Relaxed structures: Y2H2BrI3

One point defect at a time was put into Y2H2BrI3: H vacancy (site 1 of 2); Li interstitial. The perfect cell has 32 atoms. Its lattice was held, and the atoms relaxed.

Y2H2BrI3 (P3m1), relaxed in vdW-DF-cx (SIESTA):
{"group": "P3m1", "cell": {"a": 3.906, "c": 14.788}, "sites": [["Br", "1b", "1/3", "2/3", 0.3624], ["H", "1a", 0, 0, 0.4911], ["H", "1b", "1/3", "2/3", 0.0029], ["I", "1a", 0, 0, 0.1466], ["I", "1a", 0, 0, 0.8594], ["I", "1b", "1/3", "2/3", 0.6327], ["Y", "1c", "2/3", "1/3", 0.0032], ["Y", "1c", "2/3", "1/3", 0.4885]]}

A neutral H vacancy (site 1 of 2) in Y2H2BrI3 (P3m1), 32-atom cell, spin-polarized, relaxed in r2SCAN+D3(BJ) (VASP):
{"group": "P3m1", "cell": {"a": 7.892, "c": 15.122}, "sites": [["Br", "1c", "2/3", "1/3", 0.6375], ["Br", "3d", 0.1633, 0.3266, 0.6324], ["H", "1c", "2/3", "1/3", 0.9966], ["H", "3d", 0.1667, 0.3333, 0.9966], ["H", "3d", 0.5003, 0.0007, 0.51], ["I", "1a", 0, 0, 0.137], ["I", "1a", 0, 0, 0.8562], ["I", "1c", "2/3", "1/3", 0.3681], ["I", "3d", 0.0002, 0.5001, 0.8561], ["I", "3d", 0.0002, 0.5001, 0.137], ["I", "3d", 0.1651, 0.3301, 0.3731], ["Y", "1b", "1/3", "2/3", 0.5125], ["Y", "1b", "1/3", "2/3", 0.9964], ["Y", "3d", 0.3333, 0.1667, 0.9964], ["Y", "3d", 0.3426, 0.1713, 0.5115]]}

A neutral H vacancy (site 1 of 2) in Y2H2BrI3 (P3m1), 32-atom cell, spin-polarized, relaxed in rev-vdW-DF2 (VASP):
{"group": "P3m1", "cell": {"a": 7.867, "c": 15.02}, "sites": [["Br", "1c", "2/3", "1/3", 0.6389], ["Br", "3d", 0.1631, 0.3262, 0.6333], ["H", "1c", "2/3", "1/3", 0.9969], ["H", "3d", 0.1667, 0.3333, 0.9969], ["H", "3d", 0.5002, 0.0005, 0.5094], ["I", "1a", 0, 0, 0.1384], ["I", "1a", 0, 0, 0.8554], ["I", "1c", "2/3", "1/3", 0.3663], ["I", "3d", 0.0002, 0.5001, 0.8552], ["I", "3d", 0.0002, 0.5001, 0.1384], ["I", "3d", 0.165, 0.3299, 0.3718], ["Y", "1b", "1/3", "2/3", 0.5122], ["Y", "1b", "1/3", "2/3", 0.9967], ["Y", "3d", 0.3333, 0.1667, 0.9967], ["Y", "3d", 0.3436, 0.1718, 0.5112]]}

A neutral H vacancy (site 1 of 2) in Y2H2BrI3 (P3m1), 32-atom cell, spin-polarized, relaxed in vdW-DF-cx (SIESTA):
{"group": "P3m1", "cell": {"a": 7.812, "c": 14.788}, "sites": [["Br", "1c", "2/3", "1/3", 0.6403], ["Br", "3d", 0.1631, 0.3261, 0.6351], ["H", "1c", "2/3", "1/3", 0.9972], ["H", "3d", "1/6", "1/3", 0.9972], ["H", "3d", 0.5, 0.0001, 0.509], ["I", "1a", 0, 0, 0.1408], ["I", "1a", 0, 0, 0.8537], ["I", "1c", "2/3", "1/3", 0.3642], ["I", "3d", 0.0002, 0.5001, 0.8534], ["I", "3d", 0.0003, 0.5001, 0.1408], ["I", "3d", 0.1652, 0.3304, 0.3694], ["Y", "1b", "1/3", "2/3", 0.5121], ["Y", "1b", "1/3", "2/3", 0.9969], ["Y", "3d", 0.3334, 0.1667, 0.9969], ["Y", "3d", 0.3427, 0.1714, 0.5109]]}

A neutral Li interstitial in Y2H2BrI3 (P3m1), 32-atom cell, relaxed in r2SCAN+D3(BJ) (VASP):
{"group": "P3m1", "cell": {"a": 7.892, "c": 15.122}, "sites": [["Br", "1a", 0, 0, 0.6374], ["Br", "3d", 0.0003, 0.5002, 0.6367], ["H", "1a", 0, 0, 0.998], ["H", "1b", "1/3", "2/3", 0.5084], ["H", "3d", 0.334, 0.167, 0.5106], ["H", "3d", 0.5003, 0.0007, 0.9958], ["I", "1a", 0, 0, 0.3716], ["I", "1b", "1/3", "2/3", 0.1363], ["I", "1b", "1/3", "2/3", 0.8533], ["I", "3d", 0.0022, 0.5011, 0.3692], ["I", "3d", 0.3311, 0.1655, 0.1388], ["I", "3d", 0.3332, 0.1666, 0.8541], ["Li", "1c", "2/3", "1/3", 0.2531], ["Y", "1c", "2/3", "1/3", 0.5148], ["Y", "1c", "2/3", "1/3", 0.9933], ["Y", "3d", 0.1657, 0.3313, 0.5144], ["Y", "3d", 0.1677, 0.3353, 0.9938]]}

A neutral Li interstitial in Y2H2BrI3 (P3m1), 32-atom cell, relaxed in rev-vdW-DF2 (VASP):
{"group": "P3m1", "cell": {"a": 7.867, "c": 15.02}, "sites": [["Br", "1a", 0, 0, 0.6392], ["Br", "3d", 0, 0.5, 0.6385], ["H", "1a", 0, 0, 0.9975], ["H", "1b", "1/3", "2/3", 0.5089], ["H", "3d", 0.334, 0.167, 0.5107], ["H", "3d", 0.5003, 0.0007, 0.9956], ["I", "1a", 0, 0, 0.3708], ["I", "1b", "1/3", "2/3", 0.1373], ["I", "1b", "1/3", "2/3", 0.8519], ["I", "3d", 0.0031, 0.5016, 0.3688], ["I", "3d", 0.3297, 0.1649, 0.1392], ["I", "3d", 0.3333, 0.1667, 0.8527], ["Li", "1c", "2/3", "1/3", 0.2515], ["Y", "1c", "2/3", "1/3", 0.5149], ["Y", "1c", "2/3", "1/3", 0.9932], ["Y", "3d", 0.1657, 0.3313, 0.5148], ["Y", "3d", 0.1677, 0.3354, 0.9934]]}

A neutral Li interstitial in Y2H2BrI3 (P3m1), 32-atom cell, relaxed in vdW-DF-cx (SIESTA):
{"group": "P3m1", "cell": {"a": 7.812, "c": 14.788}, "sites": [["Br", "1a", 0, 0, 0.6419], ["Br", "3d", 0.5002, 0.0005, 0.6409], ["H", "1a", 0, 0, 0.9967], ["H", "1b", "1/3", "2/3", 0.5096], ["H", "3d", 0.334, 0.167, 0.511], ["H", "3d", 0.5004, 0.0007, 0.9952], ["I", "1a", 0, 0, 0.3691], ["I", "1b", "1/3", "2/3", 0.1391], ["I", "1b", "1/3", "2/3", 0.8492], ["I", "3d", 0.0055, 0.5027, 0.3674], ["I", "3d", 0.3275, 0.1638, 0.1405], ["I", "3d", 0.3336, 0.1668, 0.8503], ["Li", "1c", "2/3", "1/3", 0.2525], ["Y", "1c", "2/3", "1/3", 0.515], ["Y", "1c", "2/3", "1/3", 0.9931], ["Y", "3d", 0.1655, 0.331, 0.5155], ["Y", "3d", 0.1679, 0.3358, 0.9928]]}
